Relaxed structures: Na2H

One point defect at a time was put into Na2H: H vacancy; Na vacancy; H interstitial. The perfect cell has 27 atoms. Its lattice was held, and the atoms relaxed.

Na2H (P-3m1), relaxed in r2SCAN (VASP):
{"group": "P-3m1", "cell": {"a": 3.434, "c": 6.169}, "sites": [["H", "1a", 0, 0, 0], ["Na", "2d", "1/3", "2/3", 0.2334]]}

A neutral H vacancy in Na2H (P-3m1), 27-atom cell, relaxed in r2SCAN (VASP):
{"group": "R-3m", "cell": {"a": 10.302, "c": 18.506}, "sites": [["H", "6c", 0, 0, 0.3306], ["H", "18f", 0, 0.3373, 0], ["Na", "18h", 0.105, 0.5525, 0.7459], ["Na", "18h", 0.1082, 0.5541, 0.4106], ["Na", "18h", 0.1101, 0.555, 0.0766]]}

A neutral H vacancy in Na2H (P-3m1), 27-atom cell, relaxed in LDA (VASP):
{"group": "R-3m", "cell": {"a": 10.028, "c": 17.944}, "sites": [["H", "6c", 0, 0, 0.3307], ["H", "18f", 0, 0.3364, 0], ["Na", "18h", 0.1076, 0.5538, 0.7477], ["Na", "18h", 0.1078, 0.5539, 0.4113], ["Na", "18h", 0.111, 0.222, 0.4111]]}

A neutral Na vacancy in Na2H (P-3m1), 27-atom cell, relaxed in r2SCAN (VASP):
{"group": "R3m", "cell": {"a": 10.302, "c": 18.506}, "sites": [["H", "9b", 0.0913, 0.5456, 0.8951], ["H", "9b", 0.1105, 0.5552, 0.2215], ["H", "9b", 0.1109, 0.2218, 0.8889], ["Na", "3a", 0, 0, 0.4789], ["Na", "3a", 0, 0, 0.8111], ["Na", "9b", 0.2153, 0.1076, 0.2934], ["Na", "9b", 0.2206, 0.1103, 0.6343], ["Na", "9b", 0.2207, 0.4414, 0.6306], ["Na", "18c", 0.0029, 0.3263, 0.1459]]}

A neutral Na vacancy in Na2H (P-3m1), 27-atom cell, relaxed in LDA (VASP):
{"group": "R3m", "cell": {"a": 10.028, "c": 17.944}, "sites": [["H", "9b", 0.092, 0.546, 0.8951], ["H", "9b", 0.1102, 0.5551, 0.2212], ["H", "9b", 0.1105, 0.221, 0.8887], ["Na", "3a", 0, 0, 0.4773], ["Na", "3a", 0, 0, 0.8101], ["Na", "9b", 0.2168, 0.1084, 0.2948], ["Na", "9b", 0.2196, 0.1098, 0.6356], ["Na", "9b", 0.2209, 0.4419, 0.6324], ["Na", "18c", 0.0028, 0.3264, 0.1443]]}

A neutral H interstitial in Na2H (P-3m1), 27-atom cell, relaxed in r2SCAN (VASP):
{"group": "R-3m", "cell": {"a": 10.302, "c": 18.506}, "sites": [["H", "3a", 0, 0, 0], ["H", "3b", 0, 0, 0.5], ["H", "6c", 0, 0, 0.1656], ["H", "18g", 0, 0.332, 0.5], ["Na", "18h", 0.108, 0.2161, 0.9145], ["Na", "18h", 0.1101, 0.2201, 0.5772], ["Na", "18h", 0.111, 0.2219, 0.244]]}

A neutral H interstitial in Na2H (P-3m1), 27-atom cell, relaxed in LDA (VASP):
{"group": "R-3m", "cell": {"a": 10.028, "c": 17.944}, "sites": [["H", "3a", 0, 0, 0], ["H", "3b", 0, 0, 0.5], ["H", "6c", 0, 0, 0.1665], ["H", "18g", 0, 0.3325, 0.5], ["Na", "18h", 0.1085, 0.217, 0.9147], ["Na", "18h", 0.1104, 0.2209, 0.5786], ["Na", "18h", 0.1109, 0.2217, 0.2455]]}
